Relaxed structures: Ge3SnO8

In Ge3SnO8, every Ge atom was replaced by Ti, Zr or Hf. Each began in the structure of Ge3SnO8, and the atoms and the lattice relaxed within its symmetry.

Ti3SnO8 (C2/m), relaxed in r2SCAN (VASP):
{"group": "C2/m", "cell": {"a": 9.276, "b": 6.049, "c": 4.654, "beta": 90.04}, "sites": [["O", "4i", 0.1522, 0, 0.682], ["O", "4i", 0.1554, 0.5, 0.6983], ["O", "8j", 0.1003, 0.2617, 0.1991], ["Sn", "2a", 0, 0, 0], ["Ti", "2b", 0, 0.5, 0], ["Ti", "4f", 0.25, 0.25, 0.5]]}

Ti3SnO8 (C2/m), relaxed in PBEsol (VASP):
{"group": "C2/m", "cell": {"a": 9.269, "b": 6.022, "c": 4.654, "beta": 90.0}, "sites": [["O", "4i", 0.152, 0, 0.3192], ["O", "4i", 0.1557, 0.5, 0.302], ["O", "8j", 0.1007, 0.2633, 0.8004], ["Sn", "2a", 0, 0, 0], ["Ti", "2b", 0, 0.5, 0], ["Ti", "4f", 0.25, 0.25, 0.5]]}

Zr3SnO8 (C2/m), relaxed in r2SCAN (VASP):
{"group": "C2/m", "cell": {"a": 9.69, "b": 6.5, "c": 4.848, "beta": 90.36}, "sites": [["O", "4i", 0.1518, 0.5, 0.3098], ["O", "4i", 0.1526, 0, 0.2998], ["O", "8j", 0.0969, 0.2466, 0.8063], ["Sn", "2a", 0, 0, 0], ["Zr", "2b", 0, 0.5, 0], ["Zr", "4f", 0.25, 0.25, 0.5]]}

Zr3SnO8 (C2/m), relaxed in PBEsol (VASP):
{"group": "C2/m", "cell": {"a": 9.675, "b": 6.478, "c": 4.838, "beta": 90.39}, "sites": [["O", "4i", 0.1522, 0.5, 0.3093], ["O", "4i", 0.1528, 0, 0.3009], ["O", "8j", 0.0972, 0.2477, 0.8057], ["Sn", "2a", 0, 0, 0], ["Zr", "2b", 0, 0.5, 0], ["Zr", "4f", 0.25, 0.25, 0.5]]}

Hf3SnO8 (C2/m), relaxed in r2SCAN (VASP):
{"group": "C2/m", "cell": {"a": 9.615, "b": 6.415, "c": 4.807, "beta": 90.33}, "sites": [["Hf", "2b", 0, 0.5, 0], ["Hf", "4f", 0.25, 0.25, 0.5], ["O", "4i", 0.1525, 0.5, 0.3075], ["O", "4i", 0.1526, 0, 0.3026], ["O", "8j", 0.0976, 0.2495, 0.8047], ["Sn", "2a", 0, 0, 0]]}

Hf3SnO8 (C2/m), relaxed in PBEsol (VASP):
{"group": "C2/m", "cell": {"a": 9.612, "b": 6.406, "c": 4.806, "beta": 90.36}, "sites": [["Hf", "2b", 0, 0.5, 0], ["Hf", "4f", 0.25, 0.25, 0.5], ["O", "4i", 0.1526, 0.5, 0.3074], ["O", "4i", 0.1527, 0, 0.3034], ["O", "8j", 0.0978, 0.2503, 0.8044], ["Sn", "2a", 0, 0, 0]]}

Hf3SnO8 (C2/m), held on the lattice of Ge3SnO8, relaxed in r2SCAN (VASP):
{"group": "C2/m", "cell": {"a": 8.956, "b": 5.94, "c": 4.514, "beta": 90.81}, "sites": [["Hf", "2b", 0, 0.5, 0], ["Hf", "4f", 0.25, 0.25, 0.5], ["O", "4i", 0.121, 0, 0.6393], ["O", "4i", 0.1212, 0.5, 0.6345], ["O", "8j", 0.1294, 0.2478, 0.1326], ["Sn", "2a", 0, 0, 0]]}

Hf3SnO8 (C2/m), held on the lattice of Ge3SnO8, relaxed in PBEsol (VASP):
{"group": "C2/m", "cell": {"a": 8.975, "b": 5.958, "c": 4.527, "beta": 90.8}, "sites": [["Hf", "2b", 0, 0.5, 0], ["Hf", "4f", 0.25, 0.25, 0.5], ["O", "4i", 0.1208, 0, 0.638], ["O", "4i", 0.121, 0.5, 0.6338], ["O", "8j", 0.1299, 0.2481, 0.1317], ["Sn", "2a", 0, 0, 0]]}
